Relaxed structures: Si2CN4

In Si2CN4, one Si atom in 8 was replaced by Ru, Re or Ir. All runs used one cell of 28 atoms, in which the atoms and the lattice relaxed.

Ru substituting for Si in Si2CN4 (Aea2), 1 in 8, relaxed in HSE06:
28
Lattice="-5.5585 -0.3152 -4.9185 5.5157 0.4259 -4.8728 -0.4827 -6.8204 -2.3682" pbc="T T T"
C -0.634 -6.576 -11.982
Si -0.893 -2.487 -9.807
N -2.984 -5.749 -9.452
C 2.03 -6.516 -9.356
N 1.966 -5.321 -9.11
N 0.472 -3.23 -9.098
N -2.31 -3.101 -9.016
Ru 0.448 -4.249 -7.482
Si -2.445 -2.886 -7.307
Si 3.074 -2.491 -7.332
N 2.521 -0.868 -7.178
N -5.552 -5.958 -7.072
C -2.724 -0.11 -7.051
N -2.939 -1.291 -6.959
N 0.133 -5.998 -6.91
N -3.641 -3.952 -6.603
N 1.958 -3.483 -6.505
N -0.937 -3.209 -6.546
Si -3.551 -4.153 -4.895
Si -0.79 -2.859 -4.889
Si 2.076 -3.83 -4.836
N 4.793 -0.48 -4.697
N -0.722 -1.176 -4.616
C -0.051 -0.18 -4.616
N 0.531 -3.619 -4.082
N -2.264 -3.33 -4.118
Si 0.373 -3.993 -2.405
N -0.898 -3.039 -1.692

Ru substituting for Si in Si2CN4 (Aea2), 1 in 8, relaxed in PBEsol (doubtful: it relaxed to a cell whose proportions differ from the given one's by over 8%):
28
Lattice="-5.5786 -0.3012 -4.929 5.5223 0.4615 -4.872 -0.4999 -6.8191 -2.3367" pbc="T T T"
C -0.692 -6.506 -11.943
Si -0.93 -2.414 -9.803
N -2.995 -5.724 -9.46
C 1.971 -6.471 -9.299
N 1.872 -5.265 -9.051
N 0.454 -3.136 -9.095
N -2.337 -3.064 -9.021
Ru 0.48 -4.23 -7.521
Si -2.442 -2.876 -7.298
Si 3.077 -2.455 -7.326
N 2.503 -0.832 -7.162
C -2.724 -0.094 -7.056
N -5.585 -5.932 -7.037
N 0.073 -5.943 -6.913
N -2.943 -1.282 -6.925
N -3.643 -3.955 -6.603
N -0.923 -3.201 -6.554
N 1.961 -3.461 -6.504
Si -3.578 -4.135 -4.886
Si -0.788 -2.856 -4.892
Si 2.073 -3.819 -4.828
N 4.739 -0.417 -4.672
N -0.731 -1.172 -4.593
C -0.057 -0.16 -4.625
N 0.527 -3.624 -4.07
N -2.269 -3.334 -4.116
Si 0.376 -3.985 -2.388
N -0.895 -3.012 -1.685

Ru substituting for Si in Si2CN4 (Aea2), 1 in 8, relaxed in r2SCAN:
28
Lattice="-5.5398 -0.357 -4.9146 5.5012 0.4513 -4.8714 -0.5223 -6.8165 -2.378" pbc="T T T"
C -0.681 -6.579 -11.984
Si -0.907 -2.487 -9.814
C 1.971 -6.521 -9.382
N -2.955 -5.78 -9.42
N 1.962 -5.326 -9.126
N 0.462 -3.219 -9.107
N -2.32 -3.114 -9.023
Ru 0.423 -4.263 -7.482
Si -2.463 -2.9 -7.315
Si 3.041 -2.484 -7.341
N 2.436 -0.883 -7.191
N -5.56 -5.996 -7.061
N -2.981 -1.315 -6.95
C -2.71 -0.139 -7.03
N 0.123 -6.018 -6.881
N -3.638 -3.989 -6.612
N -0.949 -3.195 -6.552
N 1.957 -3.506 -6.513
Si -3.552 -4.179 -4.902
Si -0.802 -2.859 -4.892
Si 2.066 -3.828 -4.84
N 4.742 -0.435 -4.702
N -0.746 -1.175 -4.61
C -0.047 -0.19 -4.598
N 0.518 -3.625 -4.091
N -2.27 -3.349 -4.127
Si 0.356 -3.992 -2.412
N -0.911 -3.023 -1.705

Ir substituting for Si in Si2CN4 (Aea2), 1 in 8, spin-polarized, relaxed in HSE06:
28
Lattice="-5.5817 -0.131 -4.8844 5.563 0.4391 -4.8622 -0.3697 -6.7586 -2.2134" pbc="T T T"
C -0.499 -6.334 -11.707
Si -0.772 -2.307 -9.603
N -0.738 -0.614 -9.403
C 2.208 -6.29 -9.042
N 0.646 -2.956 -8.891
N 1.966 -5.097 -8.813
N -2.179 -2.989 -8.848
N -0.598 -5.705 -7.653
Ir 0.535 -4.182 -7.388
Si 3.244 -2.345 -7.171
Si -2.316 -2.771 -7.137
C -2.736 0.017 -7.123
N 2.787 -0.674 -7.026
N -5.469 -5.73 -6.905
N -2.738 -1.148 -6.807
N -3.551 -3.779 -6.418
N -0.831 -3.16 -6.369
N 2.033 -3.247 -6.397
C -0.325 -0.039 -4.947
N 2.462 -5.449 -4.752
Si 2.167 -3.771 -4.775
Si -3.461 -3.958 -4.715
Si -0.638 -2.762 -4.731
N -0.463 -1.107 -4.398
N -2.133 -3.189 -3.964
N 0.659 -3.569 -3.939
Si 0.483 -3.954 -2.271
N -0.782 -3 -1.544

Ir substituting for Si in Si2CN4 (Aea2), 1 in 8, spin-polarized, relaxed in PBEsol (doubtful: it relaxed to a cell whose proportions differ from the given one's by over 8%):
28
Lattice="-5.5838 -0.1389 -4.8827 5.5738 0.4536 -4.87 -0.3799 -6.7966 -2.2112" pbc="T T T"
C -0.52 -6.356 -11.706
Si -0.769 -2.301 -9.611
C 2.183 -6.317 -9.056
N -2.181 -3 -8.866
N 0.665 -2.917 -8.888
N 1.926 -5.119 -8.828
N -0.585 -5.724 -7.564
Ir 0.526 -4.2 -7.403
Si 3.246 -2.343 -7.187
Si -2.32 -2.786 -7.149
C -2.707 0.015 -7.123
N 2.785 -0.672 -7.047
N -5.486 -5.762 -6.883
N -2.737 -1.159 -6.805
N -3.549 -3.812 -6.427
N 2.029 -3.26 -6.42
N -0.827 -3.173 -6.384
C -0.314 -0.052 -4.912
Si 2.176 -3.797 -4.795
N 2.517 -5.469 -4.746
Si -3.474 -3.982 -4.716
Si -0.635 -2.798 -4.736
N 4.819 -0.461 -4.531
N -0.475 -1.138 -4.387
N -2.128 -3.232 -3.969
N 0.666 -3.609 -3.948
Si 0.479 -3.981 -2.272
N -0.782 -3.005 -1.552

Ir substituting for Si in Si2CN4 (Aea2), 1 in 8, spin-polarized, relaxed in r2SCAN:
28
Lattice="-5.5695 -0.121 -4.8782 5.5553 0.4424 -4.8621 -0.3632 -6.7704 -2.2031" pbc="T T T"
C -0.5 -6.329 -11.682
Si -0.76 -2.292 -9.594
N -0.752 -0.598 -9.386
C 2.208 -6.298 -9.05
N 0.663 -2.93 -8.885
N 1.967 -5.103 -8.827
N -2.168 -2.979 -8.841
N -0.627 -5.705 -7.616
Ir 0.522 -4.182 -7.378
Si 3.244 -2.34 -7.169
Si -2.312 -2.756 -7.131
C -2.723 0.028 -7.113
N 2.772 -0.679 -7.035
N -5.459 -5.726 -6.875
N -2.744 -1.138 -6.784
N -3.534 -3.781 -6.413
N 2.043 -3.255 -6.394
N -0.825 -3.134 -6.362
C -0.32 -0.039 -4.927
Si 2.176 -3.785 -4.774
N 2.492 -5.459 -4.748
Si -3.447 -3.959 -4.71
Si -0.623 -2.765 -4.719
N -0.426 -1.113 -4.372
N -2.117 -3.195 -3.96
N 0.666 -3.592 -3.938
Si 0.487 -3.965 -2.266
N -0.771 -2.994 -1.544
